Relaxed structures: NbWS4

Shear strain was applied to NbWS4 between [001] and [010]. The strain is the decrease of the right angle between them, in hundredths of a radian. Indices refer to the conventional cell of the ordered crystal (Cm). On the hexagonal axes of the simpler crystal in which Nb and W aren't told apart, [001] is of the type <10-10> and [010] is of the type <11-20>. Only the atoms relaxed in the strained cells.

NbWS4 (Cm), +1.8% shear strain between [001] and [010], relaxed in PBE+D3(BJ) (GPAW):
6
Lattice="0.0291 3.2295 0 5.6079 0.0505 -0.0003 -0.9614 -1.6233 -5.8788" pbc="T T T"
Nb 1.833 0.008 -5.869
W -0.909 1.605 -5.869
S 3.752 0.041 -4.324
S 0.912 1.622 -4.289
S 1.845 0.015 -1.563
S 4.713 1.663 -1.53

NbWS4 (Cm), +3.6% shear strain between [001] and [010], relaxed in PBE+D3(BJ) (GPAW):
6
Lattice="0.0581 3.2295 0 5.6079 0.1009 -0.0003 -0.976 -1.6318 -5.8788" pbc="T T T"
Nb 1.834 0.016 -5.869
W -0.895 1.595 -5.869
S 3.752 0.081 -4.324
S 0.926 1.628 -4.29
S 1.844 0.029 -1.563
S 4.728 1.712 -1.53

NbWS4 (Cm), +5.4% shear strain between [001] and [010], relaxed in PBE+D3(BJ) (GPAW):
6
Lattice="0.0872 3.2295 0 5.6079 0.1514 -0.0003 -0.9905 -1.6403 -5.8788" pbc="T T T"
Nb 1.834 0.024 -5.869
W -0.88 1.586 -5.869
S 3.752 0.122 -4.324
S 0.94 1.635 -4.29
S 1.844 0.044 -1.563
S 4.742 1.76 -1.53
